Relaxed structures: Al4PSb3

In Al4PSb3, a fraction x of the Al atoms was replaced by In. Every composition used one cell of 16 atoms with 8 of these sites, and the atoms and the lattice relaxed.

Al3InPSb3 (Pm), relaxed in PBEsol (Quantum ESPRESSO):
{"group": "Pm", "cell": {"a": 7.44, "b": 4.293, "c": 14.245, "beta": 100.0}, "sites": [["Al", "1a", 0.5072, 0, 0.5075], ["Al", "1a", 0.7487, 0, 0.2447], ["Al", "1a", 0.9887, 0, 0.9817], ["Al", "1b", 0.5006, 0.5, 0.9855], ["Al", "1b", 0.7544, 0.5, 0.7671], ["Al", "1b", 0.9963, 0.5, 0.5039], ["In", "1a", 0.2557, 0, 0.765], ["In", "1b", 0.2466, 0.5, 0.242], ["P", "1a", 0.9223, 0, 0.8129], ["P", "1b", 0.4545, 0.5, 0.8171], ["Sb", "1a", 0.1881, 0, 0.5644], ["Sb", "1a", 0.4521, 0, 0.3188], ["Sb", "1a", 0.6852, 0, 0.0554], ["Sb", "1b", 0.1813, 0.5, 0.0428], ["Sb", "1b", 0.6922, 0.5, 0.5766], ["Sb", "1b", 0.9262, 0.5, 0.3146]]}

Al3In5P2Sb6 (Pm), relaxed in r2SCAN (VASP):
{"group": "Pm", "cell": {"a": 7.654, "b": 4.41, "c": 14.675, "beta": 99.93}, "sites": [["Al", "1a", 0.2538, 0, 0.7659], ["Al", "1a", 0.4993, 0, 0.5076], ["Al", "1a", 0.9985, 0, 0.9808], ["In", "1a", 0.7461, 0, 0.2429], ["In", "1b", 0.0053, 0.5, 0.5085], ["In", "1b", 0.2489, 0.5, 0.2436], ["In", "1b", 0.4907, 0.5, 0.9822], ["In", "1b", 0.7551, 0.5, 0.7643], ["P", "1a", 0.9543, 0, 0.8159], ["P", "1b", 0.4192, 0.5, 0.8058], ["Sb", "1a", 0.2043, 0, 0.5804], ["Sb", "1a", 0.4396, 0, 0.3213], ["Sb", "1a", 0.6966, 0, 0.048], ["Sb", "1b", 0.171, 0.5, 0.049], ["Sb", "1b", 0.6784, 0.5, 0.5683], ["Sb", "1b", 0.939, 0.5, 0.3153]]}

Al3In5P2Sb6 (Pm), relaxed in PBEsol (Quantum ESPRESSO):
{"group": "Pm", "cell": {"a": 7.606, "b": 4.386, "c": 14.594, "beta": 99.98}, "sites": [["Al", "1a", 0.2544, 0, 0.7667], ["Al", "1a", 0.4996, 0, 0.5075], ["Al", "1a", 0.998, 0, 0.9803], ["In", "1a", 0.7462, 0, 0.2427], ["In", "1b", 0.0058, 0.5, 0.5091], ["In", "1b", 0.2488, 0.5, 0.2432], ["In", "1b", 0.4902, 0.5, 0.9819], ["In", "1b", 0.7548, 0.5, 0.7648], ["P", "1a", 0.9528, 0, 0.8148], ["P", "1b", 0.4196, 0.5, 0.8053], ["Sb", "1a", 0.2051, 0, 0.581], ["Sb", "1a", 0.4397, 0, 0.3213], ["Sb", "1a", 0.6963, 0, 0.0481], ["Sb", "1b", 0.1705, 0.5, 0.0489], ["Sb", "1b", 0.6787, 0.5, 0.5687], ["Sb", "1b", 0.9395, 0.5, 0.3158]]}

AlIn7P2Sb6 (Pm), relaxed in PBEsol (Quantum ESPRESSO):
{"group": "Pm", "cell": {"a": 7.716, "b": 4.455, "c": 14.843, "beta": 99.99}, "sites": [["Al", "1a", 0.2528, 0, 0.7663], ["In", "1a", 0.4976, 0, 0.5062], ["In", "1a", 0.7483, 0, 0.2434], ["In", "1a", 0.9974, 0, 0.9824], ["In", "1b", 0.0068, 0.5, 0.508], ["In", "1b", 0.2479, 0.5, 0.2451], ["In", "1b", 0.4907, 0.5, 0.98], ["In", "1b", 0.7566, 0.5, 0.764], ["P", "1a", 0.951, 0, 0.8082], ["P", "1b", 0.4201, 0.5, 0.8052], ["Sb", "1a", 0.1938, 0, 0.5828], ["Sb", "1a", 0.4383, 0, 0.3148], ["Sb", "1a", 0.6839, 0, 0.0509], ["Sb", "1b", 0.1853, 0.5, 0.0547], ["Sb", "1b", 0.6909, 0.5, 0.5722], ["Sb", "1b", 0.9387, 0.5, 0.3159]]}

In4PSb3 (Cm), relaxed in r2SCAN (VASP):
{"group": "Cm", "cell": {"a": 7.833, "b": 4.525, "c": 15.028, "beta": 100.02}, "sites": [["In", "2a", 0.0014, 0.5, 0.5043], ["In", "2a", 0.2482, 0.5, 0.2446], ["In", "2a", 0.2551, 0, 0.7646], ["In", "2a", 0.4949, 0.5, 0.9851], ["P", "2a", 0.4375, 0.5, 0.812], ["Sb", "2a", 0.1844, 0.5, 0.0538], ["Sb", "2a", 0.1908, 0, 0.5724], ["Sb", "2a", 0.4377, 0, 0.3131]]}

In4PSb3 (Cm), relaxed in PBEsol (Quantum ESPRESSO):
{"group": "Cm", "cell": {"a": 7.778, "b": 4.494, "c": 14.934, "beta": 100.05}, "sites": [["In", "2a", 0.0052, 0, 0.0155], ["In", "2a", 0.2449, 0.5, 0.2347], ["In", "2a", 0.2519, 0, 0.7555], ["In", "2a", 0.4984, 0, 0.4956], ["P", "2a", 0.063, 0, 0.1888], ["Sb", "2a", 0.0622, 0.5, 0.6866], ["Sb", "2a", 0.3089, 0.5, 0.4271], ["Sb", "2a", 0.3155, 0, 0.9462]]}
